Computed properties of Co3PtO8 (R-3m)

This crystal was derived from Co3NiO8 (R-3m) by replacing Ni by Pt.

Method
Structure relaxed by r2SCAN+D3(BJ) in our DFT code. Relaxed separately: the hybrid HSE06+D3(BJ) (our DFT code).

Computing times, on virtual CPUs of a shared AMD EPYC server
Method | k-points | One run
r2SCAN+D3(BJ) (our DFT code) | 7×7×7 | 2 min on 1 CPU
OFR2 (VASP) | 7×7×7 | not given
r2SCAN+rVV10 (our DFT code) | 7×7×7 | 74 s on 1 CPU
HSE06+D3(BJ) (our DFT code) | 7×7×7 | 64 s on 12 CPUs
MN12-SX (VASP) | 4×4×4 | not given
HSE06+D3(BJ) (VASP) | 4×4×4 | not given
PBEsol+DMFT (w2dynamics) | 8×8×8 | not given
One run is the wall time to compute the 12-atom cell from scratch, at fixed geometry with those k-points, plus any analysis of its bands, orbitals and charges, which differs between methods. DMFT's k-points and times are for primitive cells, which can have fewer atoms, and one run covers its bands and all the iterations of its loop.

Spin-orbit coupling is left out of the properties listed below, though the crystal holds Pt. HSE06+D3(BJ) (our DFT code): In tests on layered crystals, this functional made a layer's own lattice about 1% too small, and put the layers about 3% too close. Bulk Co3PtO8 was computed with parallel spins. At its relaxed geometry under rVV10, the lower of two antiparallel starts ends within 15 meV per magnetic atom, so the true order is left open. That test may not hold for r2SCAN+D3(BJ), which finds much larger moments.

Structure
The crystal is trigonal (R-3m). Its primitive cell in POSCAR format:
Co3PtO8
1.0
2.8805 1.6631 4.3904
-2.8805 1.6631 4.3904
0 -3.3261 4.3904
O Co Pt
8 3 1
Direct
0.2634 0.2634 0.2634
0.7366 0.7366 0.7366
0.246 0.721 0.246
0.754 0.279 0.754
0.246 0.246 0.721
0.754 0.754 0.279
0.721 0.246 0.246
0.279 0.754 0.754
0.5 0.5 0
0 0.5 0.5
0.5 0 0.5
0 0 0

Stability
At 0 K, r2SCAN+D3(BJ) finds no imaginary vibration at the zone centre.

Properties
Band gap (eV): r2SCAN+D3(BJ) gives 0.16, HSE06+D3(BJ) gives 1.91
Formation energy (eV/atom): r2SCAN+D3(BJ) gives −0.874, HSE06+D3(BJ) gives −0.708
Spin moment per atom (μB): r2SCAN+D3(BJ) gives 0.25, HSE06+D3(BJ) gives 0.25
Volume per atom (Å³): r2SCAN+D3(BJ) gives 10.52, HSE06+D3(BJ) gives 10.41

The r2SCAN+D3(BJ) gap is so narrow that the bands may be crossed or inverted. Local-orbital PBEsol in the program CP2K has no result, as it didn't converge within the allowed steps. Dynamical mean-field theory (PBEsol+DMFT in w2dynamics; U = 8.1 eV and J = 0.88 eV on Co d; a static U of 8 eV on O p) describes the paramagnet at 600 K. Such results depend on U and J, and some true Mott insulators stay metals. The paramagnet is a Fermi liquid. It has a mass enhancement of 1.8 and no large unscreened d moment.